Relaxed structures: HfSeTe

In HfSeTe, a fraction x of the Te atoms was replaced by S. Every composition used one cell of 12 atoms with 4 of these sites, and the atoms and the lattice relaxed.

HfSeTe (P3m1), relaxed in r2SCAN+D3(BJ):
{"group": "P3m1", "cell": {"a": 3.863, "c": 6.509}, "sites": [["Hf", "1b", "1/3", "2/3", 0.0004], ["Se", "1c", "2/3", "1/3", 0.2251], ["Te", "1a", 0, 0, 0.7198]]}

HfSeTe (P3m1), relaxed in r2SCAN+D3(BJ)-ATM:
{"group": "P3m1", "cell": {"a": 3.869, "c": 6.555}, "sites": [["Hf", "1b", "1/3", "2/3", 0.0003], ["Se", "1c", "2/3", "1/3", 0.2233], ["Te", "1a", 0, 0, 0.7217]]}

Hf4Se4Te3S (P3m1), relaxed in r2SCAN+D3(BJ):
{"group": "P3m1", "cell": {"a": 7.632, "c": 6.5}, "sites": [["Hf", "1b", "1/3", "2/3", 0.9955], ["Hf", "3d", 0.3407, 0.1703, 0.9916], ["S", "1c", "2/3", "1/3", 0.7833], ["Se", "1a", 0, 0, 0.2179], ["Se", "3d", 0.0023, 0.5012, 0.2261], ["Te", "3d", 0.1664, 0.3327, 0.7104]]}

Hf4Se4Te3S (P3m1), relaxed in rVV10:
{"group": "P3m1", "cell": {"a": 7.708, "c": 6.492}, "sites": [["Hf", "1c", "2/3", "1/3", 0.9965], ["Hf", "3d", 0.1628, 0.3256, 0.9913], ["S", "1a", 0, 0, 0.7794], ["Se", "1b", "1/3", "2/3", 0.2222], ["Se", "3d", 0.3355, 0.1678, 0.2317], ["Te", "3d", 0.0005, 0.5003, 0.7047]]}

Hf2Se2TeS (Pm), relaxed in rVV10:
{"group": "Pm", "cell": {"a": 6.426, "b": 3.811, "c": 6.593, "beta": 90.84}, "sites": [["Hf", "1a", 0.9787, 0, 0.4927], ["Hf", "1b", 0.9903, 0.5, 0.0069], ["S", "1b", 0.7671, 0.5, 0.3296], ["Se", "1a", 0.2359, 0, 0.17], ["Se", "1b", 0.2243, 0.5, 0.6703], ["Te", "1a", 0.6943, 0, 0.8305]]}

Hf2Se2TeS (Pm), relaxed in r2SCAN+D3(BJ)-ATM:
{"group": "Pm", "cell": {"a": 6.492, "b": 3.78, "c": 6.532, "beta": 90.76}, "sites": [["Hf", "1a", 0.9888, 0, 0.0067], ["Hf", "1b", 0.9811, 0.5, 0.4932], ["S", "1a", 0.7738, 0, 0.3306], ["Se", "1a", 0.2179, 0, 0.6707], ["Se", "1b", 0.2271, 0.5, 0.1686], ["Te", "1b", 0.7018, 0.5, 0.8303]]}

Hf4Se4TeS3 (P3m1), relaxed in r2SCAN+D3(BJ):
{"group": "P3m1", "cell": {"a": 7.458, "c": 6.298}, "sites": [["Hf", "1c", "2/3", "1/3", 0.9669], ["Hf", "3d", 0.1697, 0.3394, 0.9808], ["S", "3d", 0.0017, 0.5009, 0.7576], ["Se", "1b", "1/3", "2/3", 0.2358], ["Se", "3d", 0.3347, 0.1674, 0.2251], ["Te", "1a", 0, 0, 0.6881]]}

Hf4Se4TeS3 (P3m1), relaxed in rVV10:
{"group": "P3m1", "cell": {"a": 7.538, "c": 6.273}, "sites": [["Hf", "1c", "2/3", "1/3", 0.9624], ["Hf", "3d", 0.1697, 0.3394, 0.9811], ["S", "3d", 0.0023, 0.5012, 0.7529], ["Se", "1b", "1/3", "2/3", 0.2427], ["Se", "3d", 0.3359, 0.1679, 0.2303], ["Te", "1a", 0, 0, 0.6832]]}

HfSeS (P3m1), relaxed in r2SCAN+D3(BJ):
{"group": "P3m1", "cell": {"a": 3.69, "c": 6.048}, "sites": [["Hf", "1b", "1/3", "2/3", 0.9696], ["S", "1a", 0, 0, 0.7407], ["Se", "1c", "2/3", "1/3", 0.235]]}
